Relaxed structures: SiGe5N8

Biaxial strain was applied to SiGe5N8 in the (001) plane. Positive strain is tensile. Indices refer to the conventional cell of the ordered crystal (Pm). On the hexagonal axes of the simpler crystal in which Ge and Si aren't told apart, (001) is of the type {10-10}. The atoms and the rest of the lattice relaxed, so that the only stress is the imposed one.

SiGe5N8 (Pm), +1% biaxial strain in the (001) plane, relaxed in PBE (GPAW):
{"group": "Pm", "cell": {"a": 8.053, "b": 3.122, "c": 8.058, "beta": 119.24}, "sites": [["Ge", "1a", 0.4047, 0, 0.1666], ["Ge", "1a", 0.7722, 0, 0.5969], ["Ge", "1a", 0.8292, 0, 0.231], ["Ge", "1b", 0.2363, 0.5, 0.4096], ["Ge", "1b", 0.5883, 0.5, 0.8269], ["N", "1a", 0.0414, 0, 0.7046], ["N", "1a", 0.3088, 0, 0.3365], ["N", "1a", 0.662, 0, 0.9701], ["N", "1a", 0.6669, 0, 0.3325], ["N", "1b", 0.3194, 0.5, 0.0182], ["N", "1b", 0.3252, 0.5, 0.6708], ["N", "1b", 0.701, 0.5, 0.6721], ["N", "1b", 0.972, 0.5, 0.2958], ["Si", "1b", 0.1726, 0.5, 0.7683]]}

SiGe5N8 (Pm), +2% biaxial strain in the (001) plane, relaxed in PBE (GPAW):
{"group": "Pm", "cell": {"a": 8.024, "b": 3.153, "c": 8.031, "beta": 118.33}, "sites": [["Ge", "1a", 0.4065, 0, 0.1679], ["Ge", "1a", 0.7723, 0, 0.5958], ["Ge", "1a", 0.8299, 0, 0.227], ["Ge", "1b", 0.2361, 0.5, 0.4106], ["Ge", "1b", 0.5865, 0.5, 0.8257], ["N", "1a", 0.0418, 0, 0.709], ["N", "1a", 0.31, 0, 0.3393], ["N", "1a", 0.6607, 0, 0.9678], ["N", "1a", 0.668, 0, 0.3316], ["N", "1b", 0.3204, 0.5, 0.0207], ["N", "1b", 0.3243, 0.5, 0.6717], ["N", "1b", 0.6995, 0.5, 0.6692], ["N", "1b", 0.9718, 0.5, 0.2915], ["Si", "1b", 0.1723, 0.5, 0.7722]]}

SiGe5N8 (Pm), +3% biaxial strain in the (001) plane, relaxed in PBE (GPAW):
{"group": "Pm", "cell": {"a": 7.995, "b": 3.184, "c": 8.004, "beta": 117.42}, "sites": [["Ge", "1a", 0.4082, 0, 0.1691], ["Ge", "1a", 0.7725, 0, 0.5949], ["Ge", "1a", 0.8305, 0, 0.2231], ["Ge", "1b", 0.2357, 0.5, 0.4114], ["Ge", "1b", 0.5849, 0.5, 0.8246], ["N", "1a", 0.0421, 0, 0.7132], ["N", "1a", 0.3107, 0, 0.3416], ["N", "1a", 0.6596, 0, 0.9657], ["N", "1a", 0.669, 0, 0.3307], ["N", "1b", 0.3213, 0.5, 0.0231], ["N", "1b", 0.3234, 0.5, 0.6725], ["N", "1b", 0.6985, 0.5, 0.6666], ["N", "1b", 0.9716, 0.5, 0.2875], ["Si", "1b", 0.172, 0.5, 0.776]]}

SiGe5N8 (Pm), +3% biaxial strain in the (001) plane, other dimensions held, relaxed in PBE (GPAW):
{"group": "Pm", "cell": {"a": 8.143, "b": 3.184, "c": 8.148, "beta": 118.66}, "sites": [["Ge", "1a", 0.4049, 0, 0.1699], ["Ge", "1a", 0.7752, 0, 0.5965], ["Ge", "1a", 0.8265, 0, 0.2263], ["Ge", "1b", 0.2324, 0.5, 0.4098], ["Ge", "1b", 0.5884, 0.5, 0.8239], ["N", "1a", 0.0446, 0, 0.7095], ["N", "1a", 0.3051, 0, 0.3371], ["N", "1a", 0.6624, 0, 0.9661], ["N", "1a", 0.6668, 0, 0.3317], ["N", "1b", 0.3216, 0.5, 0.0218], ["N", "1b", 0.3255, 0.5, 0.6716], ["N", "1b", 0.7021, 0.5, 0.6693], ["N", "1b", 0.9687, 0.5, 0.2932], ["Si", "1b", 0.1757, 0.5, 0.7733]]}
